Relaxed structures: Pb2SSe

Films of Pb2SSe with (100) faces were cut to different thicknesses. Each has the bulk's composition, and bare surfaces. Indices refer to the conventional cell of the ordered crystal (P4/nmm). On the cubic axes of the simpler crystal in which S and Se aren't told apart, (100) is of the type {110}. The in-plane lattice was held at the bulk's, and all atoms relaxed.

Pb2SSe (P4/nmm), relaxed in PBEsol (VASP):
{"group": "P4/nmm", "origin": 2, "cell": {"a": 4.245, "c": 12.033}, "sites": [["Pb", "2c", 0.25, 0.25, 0.3795], ["Pb", "2c", 0.25, 0.25, 0.8697], ["S", "2c", 0.25, 0.25, 0.6229], ["Se", "2c", 0.25, 0.25, 0.1255]]}

The (100) surface of Pb2SSe (P4/nmm), 4.3 Å film, relaxed in PBEsol (VASP):
8
Lattice="4.2445 0 0 0 12.0349 0 0 0 15.1445" pbc="T T F"
Pb 1.061 7.43 6.505
Se 1.061 10.517 6.642
Pb 1.061 1.59 6.668
S 1.061 4.534 6.961
S 3.183 7.501 8.184
Se 3.183 1.518 8.503
Pb 3.183 10.444 8.477
Pb 3.183 4.605 8.639

The (100) surface of Pb2SSe (P4/nmm), 6.4 Å film, relaxed in PBEsol (VASP):
12
Lattice="4.2445 0 0 0 12.0349 0 0 0 17.2889" pbc="T T F"
Pb 1.061 1.324 6.585
Se 1.061 10.72 6.553
S 1.061 4.759 6.7
Pb 1.061 7.276 6.691
Se 3.183 1.531 8.644
Pb 3.183 4.536 8.644
S 3.183 7.531 8.644
Pb 3.183 10.477 8.644
S 1.061 4.759 10.589
Pb 1.061 7.276 10.598
Pb 1.061 1.324 10.704
Se 1.061 10.72 10.736

The (100) surface of Pb2SSe (P4/nmm), 8.6 Å film, relaxed in PBEsol (VASP):
16
Lattice="4.2445 0 0 0 12.0349 0 0 0 19.4334" pbc="T T F"
Pb 1.061 7.414 6.532
Se 1.061 10.597 6.49
Pb 1.061 1.57 6.594
S 1.061 4.593 6.891
S 3.183 7.573 8.244
Pb 3.183 10.501 8.377
Se 3.183 1.57 8.464
Pb 3.183 4.6 8.625
Pb 1.061 7.435 10.808
Se 1.061 10.464 10.969
Pb 1.061 1.534 11.057
S 1.061 4.462 11.19
S 3.183 7.442 12.542
Pb 3.183 10.465 12.84
Se 3.183 1.438 12.944
Pb 3.183 4.621 12.902
